Relaxed structures: LaCuO3

In LaCuO3, every La atom was replaced by Y or Lu. Each began in the structure of LaCuO3, and the atoms and the lattice relaxed within its symmetry.

LaCuO3 (Pm-3m), unstable to distortion according to a learned potential, relaxed in r2SCAN (VASP):
{"group": "Pm-3m", "cell": {"a": 3.843}, "sites": [["Cu", "1b", 0.5, 0.5, 0.5], ["La", "1a", 0, 0, 0], ["O", "3c", 0, 0.5, 0.5]]}

LaCuO3 (Pm-3m), unstable to distortion according to a learned potential, relaxed in WC (Quantum ESPRESSO):
{"group": "Pm-3m", "cell": {"a": 3.828}, "sites": [["Cu", "1b", 0.5, 0.5, 0.5], ["La", "1a", 0, 0, 0], ["O", "3c", 0, 0.5, 0.5]]}

LaCuO3 (Pm-3m), unstable to distortion according to a learned potential, relaxed in TM (VASP):
{"group": "Pm-3m", "cell": {"a": 3.848}, "sites": [["Cu", "1b", 0.5, 0.5, 0.5], ["La", "1a", 0, 0, 0], ["O", "3c", 0, 0.5, 0.5]]}

YCuO3 (Pm-3m), unstable to distortion according to a learned potential, relaxed in r2SCAN (VASP):
{"group": "Pm-3m", "cell": {"a": 3.749}, "sites": [["Cu", "1b", 0.5, 0.5, 0.5], ["O", "3c", 0, 0.5, 0.5], ["Y", "1a", 0, 0, 0]]}

YCuO3 (Pm-3m), unstable to distortion according to a learned potential, relaxed in WC (Quantum ESPRESSO):
{"group": "Pm-3m", "cell": {"a": 3.74}, "sites": [["Cu", "1b", 0.5, 0.5, 0.5], ["O", "3c", 0, 0.5, 0.5], ["Y", "1a", 0, 0, 0]]}

YCuO3 (Pm-3m), unstable to distortion according to a learned potential, relaxed in TM (VASP):
{"group": "Pm-3m", "cell": {"a": 3.76}, "sites": [["Cu", "1b", 0.5, 0.5, 0.5], ["O", "3c", 0, 0.5, 0.5], ["Y", "1a", 0, 0, 0]]}

LuCuO3 (Pm-3m), unstable to distortion according to a learned potential, relaxed in PBEsol (VASP):
{"group": "Pm-3m", "cell": {"a": 3.718}, "sites": [["Cu", "1b", 0.5, 0.5, 0.5], ["Lu", "1a", 0, 0, 0], ["O", "3c", 0, 0.5, 0.5]]}

LuCuO3 (Pm-3m), unstable to distortion according to a learned potential, relaxed in TM (VASP):
{"group": "Pm-3m", "cell": {"a": 3.74}, "sites": [["Cu", "1b", 0.5, 0.5, 0.5], ["Lu", "1a", 0, 0, 0], ["O", "3c", 0, 0.5, 0.5]]}

LuCuO3 (Pm-3m), held on the lattice of LaCuO3, relaxed in r2SCAN (VASP):
{"group": "Pm-3m", "cell": {"a": 3.843}, "sites": [["Cu", "1b", 0.5, 0.5, 0.5], ["Lu", "1a", 0, 0, 0], ["O", "3c", 0, 0.5, 0.5]]}

LuCuO3 (Pm-3m), held on the lattice of LaCuO3, relaxed in PBEsol (VASP):
{"group": "Pm-3m", "cell": {"a": 3.821}, "sites": [["Cu", "1b", 0.5, 0.5, 0.5], ["Lu", "1a", 0, 0, 0], ["O", "3c", 0, 0.5, 0.5]]}

LuCuO3 (Pm-3m), held on the lattice of LaCuO3, relaxed in TM (VASP):
{"group": "Pm-3m", "cell": {"a": 3.847}, "sites": [["Cu", "1b", 0.5, 0.5, 0.5], ["Lu", "1a", 0, 0, 0], ["O", "3c", 0, 0.5, 0.5]]}
